Relaxed structures: HfTaNb2C4

Films of HfTaNb2C4 with (11-20) faces were cut to different thicknesses. Each has the bulk's composition, and bare surfaces. The in-plane lattice was held at the bulk's, and all atoms relaxed.

The (11-20) surface of HfTaNb2C4 (R3m), 4.8 Å film, relaxed in r2SCAN:
24
Lattice="10.5807 -0.0018 0 -0.9618 5.4437 0 0 0 16.1699" pbc="T T F"
C 9.035 0.574 6.488
C 6.284 2.064 6.497
C 3.387 3.421 6.506
C 0.55 4.841 6.499
Hf 10.089 2.74 6.555
Nb 2.438 1.383 6.693
Ta 7.178 4.058 6.683
Nb 4.333 5.411 6.689
Hf 10.576 0.01 8.085
C 3.883 0.686 8.085
Ta 7.693 1.317 8.085
C 0.945 2.104 8.085
Nb 4.812 2.707 8.085
C 8.637 3.351 8.085
Nb 1.915 4.13 8.085
C 5.766 4.732 8.085
Nb 2.438 1.383 9.477
Ta 7.178 4.058 9.487
Nb 4.333 5.411 9.481
Hf 10.089 2.74 9.615
C 9.035 0.574 9.682
C 6.284 2.064 9.673
C 3.387 3.421 9.664
C 0.55 4.841 9.671

The (11-20) surface of HfTaNb2C4 (R3m), 4.8 Å film, relaxed in PBEsol:
24
Lattice="10.517 -0.0004 0 -0.9553 5.407 0 0 0 16.1699" pbc="T T F"
C 8.988 0.579 6.495
C 6.236 2.038 6.502
C 3.363 3.4 6.516
C 0.552 4.812 6.505
Hf 10.031 2.711 6.559
Nb 2.426 1.371 6.685
Ta 7.133 4.033 6.68
Nb 4.308 5.391 6.691
Hf -0.001 0.006 8.085
C 3.848 0.688 8.085
Ta 7.645 1.313 8.085
C 0.956 2.079 8.085
Nb 4.778 2.697 8.085
C 8.58 3.333 8.085
Nb 1.911 4.095 8.085
C 5.731 4.704 8.085
Nb 2.426 1.371 9.485
Ta 7.133 4.033 9.49
Nb 4.308 5.391 9.479
Hf 10.031 2.711 9.611
C 8.988 0.579 9.674
C 6.236 2.038 9.668
C 3.363 3.4 9.654
C 0.552 4.812 9.665

The (11-20) surface of HfTaNb2C4 (R3m), 6.3 Å film, relaxed in r2SCAN:
32
Lattice="10.5807 -0.0018 0 -0.9618 5.4437 0 0 0 17.7549" pbc="T T F"
C 9.036 0.585 6.498
C 6.251 2.065 6.536
Hf -0.482 2.725 6.521
C 3.396 3.426 6.534
C 0.572 4.839 6.494
Nb 2.422 1.349 6.698
Ta 7.189 4.085 6.716
Nb 4.328 5.427 6.714
Ta 7.687 1.346 7.94
C 3.853 0.682 8.043
C 0.968 2.064 7.994
Nb 4.802 2.718 7.988
C 8.628 3.376 8.005
Nb 1.928 4.097 7.963
Hf -0.958 5.443 8.03
C 5.788 4.753 8.065
C 6.269 2.031 9.69
Hf -0.477 2.721 9.725
C 3.372 3.404 9.712
C 9.109 0.654 9.75
Nb 2.409 1.375 9.792
Ta 7.206 4.068 9.815
C 0.488 4.786 9.761
Nb 4.321 5.44 9.767
Ta 7.67 1.364 11.039
Nb 4.808 2.705 11.041
Nb 1.941 4.071 11.057
Hf -0.001 0.003 11.234
C 3.877 0.704 11.221
C 5.77 4.787 11.219
C 1.053 2.118 11.261
C 8.555 3.307 11.257

The (11-20) surface of HfTaNb2C4 (R3m), 6.3 Å film, relaxed in PBEsol:
32
Lattice="10.517 -0.0004 0 -0.9553 5.407 0 0 0 17.7549" pbc="T T F"
C 8.982 0.583 6.501
C 6.207 2.039 6.537
Hf 10.035 2.704 6.536
C 3.374 3.402 6.542
C 0.573 4.811 6.503
Nb 2.414 1.345 6.708
Ta 7.142 4.054 6.719
Nb 4.306 5.4 6.722
Ta 7.641 1.335 7.975
C 0.968 2.051 8.012
Nb 4.775 2.702 8.014
C 8.577 3.353 8.025
Nb 1.92 4.072 7.988
Hf -0.952 5.406 8.038
C 3.829 0.681 8.064
C 5.748 4.721 8.081
C 9.055 0.65 9.73
C 6.225 2.018 9.674
Hf -0.474 2.702 9.717
C 3.352 3.384 9.691
C 0.49 4.755 9.743
Nb 4.297 5.406 9.741
Nb 2.397 1.369 9.766
Ta 7.163 4.038 9.78
Ta 7.62 1.351 11.036
Nb 4.783 2.697 11.033
Nb 1.936 4.048 11.047
Hf 10.513 0.001 11.218
C 3.852 0.698 11.213
C 5.729 4.742 11.218
C 1.05 2.108 11.252
C 8.505 3.286 11.254

The (11-20) surface of HfTaNb2C4 (R3m), 7.9 Å film, relaxed in r2SCAN:
40
Lattice="10.5807 -0.0018 0 -0.9618 5.4437 0 0 0 19.3399" pbc="T T F"
C 9.028 0.589 6.499
C 6.266 2.066 6.517
Hf 10.089 2.731 6.525
C 3.387 3.407 6.511
C 0.559 4.814 6.503
Nb 2.449 1.397 6.691
Ta 7.177 4.061 6.703
Nb 4.333 5.425 6.721
Hf 0 0.006 8.024
Ta 7.706 1.323 7.992
C 0.982 2.076 8.002
Nb 4.807 2.712 7.995
C 8.618 3.368 8.027
Nb 1.903 4.128 7.974
C 3.863 0.691 8.054
C 5.774 4.746 8.073
C 9.09 0.665 9.67
Nb 2.464 1.391 9.67
C 6.285 2.025 9.67
Hf -0.476 2.725 9.67
C 3.374 3.413 9.67
Ta 7.16 4.048 9.67
C 0.502 4.779 9.67
Nb 4.325 5.437 9.67
Hf 0 0.006 11.316
C 3.863 0.691 11.286
Ta 7.706 1.323 11.348
C 0.982 2.076 11.338
Nb 4.807 2.712 11.345
C 8.618 3.368 11.313
C 5.774 4.746 11.267
Nb 1.903 4.128 11.366
Nb 2.449 1.397 12.649
Ta 7.177 4.061 12.637
Nb 4.333 5.425 12.619
C 9.028 0.589 12.84
C 6.266 2.066 12.822
Hf 10.089 2.731 12.815
C 3.387 3.407 12.829
C 0.559 4.814 12.837

The (11-20) surface of HfTaNb2C4 (R3m), 7.9 Å film, relaxed in PBEsol:
40
Lattice="10.517 -0.0004 0 -0.9553 5.407 0 0 0 19.3399" pbc="T T F"
C 8.976 0.59 6.51
C 6.219 2.044 6.528
Hf 10.031 2.709 6.547
C 3.369 3.386 6.528
C 0.563 4.789 6.517
Nb 2.435 1.381 6.709
Ta 7.131 4.034 6.715
Nb 4.308 5.397 6.738
Hf 0.001 0.004 8.036
Ta 7.655 1.318 8.015
C 0.981 2.059 8.023
Nb 4.777 2.697 8.023
C 8.567 3.349 8.042
Nb 1.9 4.094 8.003
C 3.839 0.687 8.076
C 5.736 4.717 8.09
C 9.035 0.661 9.67
Nb 2.442 1.377 9.67
C 6.239 2.011 9.67
Hf -0.473 2.704 9.67
C 3.351 3.393 9.67
Ta 7.124 4.028 9.67
C 0.506 4.747 9.67
Nb 4.299 5.405 9.67
Hf 0.001 0.004 11.304
C 3.839 0.687 11.264
Ta 7.655 1.318 11.325
C 0.981 2.059 11.317
Nb 4.777 2.697 11.317
C 8.567 3.349 11.298
Nb 1.9 4.094 11.337
C 5.736 4.717 11.25
Nb 2.435 1.381 12.631
Ta 7.131 4.034 12.625
Nb 4.308 5.397 12.602
C 8.976 0.59 12.83
C 6.219 2.044 12.812
Hf 10.031 2.709 12.792
C 3.369 3.386 12.812
C 0.563 4.789 12.823
